WMo3S8 (Cm)

The starting structure is that of MoS2 (R3m), with 1/4 of the Mo replaced by W in one ordered arrangement.

How was it computed?
We optimised the atoms and lattice with plane-wave PBE+D3(BJ) in GPAW, keeping the symmetry. We then ran the hybrid HSE06 (VASP) on the result.

Computing times, on virtual CPUs of a shared server
Method | k-points | One run
PBE+D3(BJ) (GPAW) | 7×7×2 | 5.5 min on 8 CPUs
HSE06 (VASP) | 4×4×1 | not given
One run is the wall time to compute the 12-atom cell from scratch, at fixed geometry with those k-points, plus any analysis of its bands, orbitals and charges, which differs between methods.

The HSE06 k-mesh misses a band edge, which was reached by a step of 0.32 eV along the PBE+D3(BJ) bands. Spin-orbit coupling is left out of the properties listed below, though the crystal holds W. The formation energy's elemental references include the S8 molecule.

Where are the atoms?
data_WMo3S8
_symmetry_space_group_name_H-M 'Cm'
_symmetry_Int_Tables_number 8
_cell_length_a 12.127
_cell_length_b 3.153
_cell_length_c 10.925
_cell_angle_alpha 90
_cell_angle_beta 98.63
_cell_angle_gamma 90
loop_
_atom_site_label
_atom_site_fract_x
_atom_site_fract_y
_atom_site_fract_z
S1 0.8694 0 0.1452
S2 0.131 0 0.1888
S3 0.3699 0 0.395
S4 0.6308 0 0.4383
S5 0.8699 0 0.6447
S6 0.1308 0 0.6881
S7 0.3696 0 0.895
S8 0.631 0 0.9386
Mo1 0.5003 0 0.2502
Mo2 0.0004 0 0.4999
Mo3 0.5004 0 0.7494
W1 0.0004 0 0.0008

What does the calculation predict?
Property | Method and value
Band gap (eV) | PBE+D3(BJ) gives 0.78, HSE06 gives 1.35
Formation energy (eV/atom) | PBE+D3(BJ) gives −1.006
Volume per atom (Å³) | PBE+D3(BJ) gives 17.21
Harmonic-mean hole mass (m_e) | PBE+D3(BJ) gives 0.67

In PBE+D3(BJ) the gap is indirect; the valence edge is mainly Mo d and S p; the conduction edge is mainly Mo d and S p.